Crystal record: Na2CuMnF7 (Imma)

The starting structure is that of Ag2NiFeF7 (Imma), with Fe replaced by Mn, Ni replaced by Cu, and Ag replaced by Na.

VASP relaxed the atoms and the lattice in PBE+U, with PBE PAW potentials (F, Na_pv, Mn_pv, Cu), a 520 eV cutoff, Gaussian smearing of 0.05 eV, U = 3.9 eV on Mn d and 4×4×4 k-points along the computed cell's own vectors. r2SCAN was run once at that geometry, with no U, from the same starting spins. The spins are collinear and spin–orbit coupling is left out, so no moment has an orbital part. An atom's moment is the part within a sphere round it, so the atoms' moments needn't add up to the cell's. In a test, such moments on V to Ni lay typically 0.2 to 0.4 μB from measured ordered moments. In a test, a search of spin orders like the one below ended with antiparallel spins for three in four known antiferromagnets, and with parallel ones for seven in eight ferromagnets.

Computing times, on virtual CPUs of a shared Intel Xeon server
Method | k-points | Work | Runs | Total CPU time
PBE+U (VASP) | 4×4×4 | 1 cell of 22 atoms, relaxed | 8 | 7.5 h
r2SCAN (VASP) | 4×4×4 | 1 cell of 22 atoms, fixed geometry | 1 | 1.9 h
A total includes any relaxation, mostly from another method's geometry, and further runs for band edges, spin states, other properties or references, whose cells and meshes can differ.

A machine-learned potential finds that the relaxed structure, once disturbed, distorts and gains about 10 meV per atom or more. In a metal, r2SCAN tends to overstate moments. The PBE+U formation energy is against the pure elements, each relaxed by the same method but with no U on Mn. It includes the fitted corrections of Wang et al. (2021) that the Materials Project uses: −0.462 eV for each F and −1.668 eV for each Mn. In a test on known compounds, such values lay typically 0.05 eV per atom from measured enthalpies, and over 0.18 in one case of ten. It doesn't show whether the crystal is stable against other compounds.

The crystal is orthorhombic (Imma). Its 22-atom cell in POSCAR format:
Na2CuMnF7
1.0
-3.9042 5.126 3.6498
3.9042 -5.126 3.6498
3.9042 5.126 -3.6498
F Na Mn Cu
14 4 2 2
Direct
0.8192 0.7245 0.0946
0.1299 0.7245 0.4054
0.5535 0.6474 0.3351
0.8123 0.2184 0.1649
0.8123 0.6474 0.5939
0.5535 0.2184 0.9061
0.4465 0.7816 0.0939
0.1877 0.3526 0.4061
0.1877 0.7816 0.8351
0.4465 0.3526 0.6649
0.5925 0.8425 0.75
0.1808 0.2755 0.9054
0.8701 0.2755 0.5946
0.4075 0.1575 0.25
0 0 0
0.5 0 0.5
0 0.5 0
0 0 0.5
0.5 0 0
0.5 0.5 0.5
0.5 0.5 0
0 0.5 0.5

Spin moments in μB, in the same order of atoms:
PBE+U: −0.08 −0.08 −0.03 −0.03 −0.03 −0.03 −0.03 −0.03 −0.03 −0.03 0.08 −0.08 −0.08 0.08 0.00 0.00 0.00 0.00 3.86 3.86 −0.73 −0.73
r2SCAN: −0.06 −0.06 −0.01 −0.01 −0.01 −0.01 −0.01 −0.01 −0.01 −0.01 0.08 −0.06 −0.06 0.08 0.00 0.00 0.00 0.00 3.77 3.77 −0.77 −0.77

Property | Method and value
Net spin moment of the 22-atom cell | PBE+U gives 6.00 μB, r2SCAN gives 6.00 μB
Formation energy | PBE+U gives −2.622 eV/atom
Volume | PBE+U gives 13.28 Å³ per atom

In PBE+U the state given has antiparallel spins that don't cancel, and no gap or one of under 0.1 eV. Its spins started with sizes of 5 μB on Mn and 1 μB on Cu. The crystal was first relaxed from a start with parallel spins, and two other patterns of signs were then tried at that geometry. The lower lay 13 meV per atom of Cu or Mn below the first state, so it was relaxed in its turn and is the one given. The first had parallel spins, with a net moment of 10.00 μB for this cell. An order that wasn't tried may lie lower. The relaxation kept the symmetry of the atoms and their starting spins. Any distortions of under 0.02 Å were then averaged out.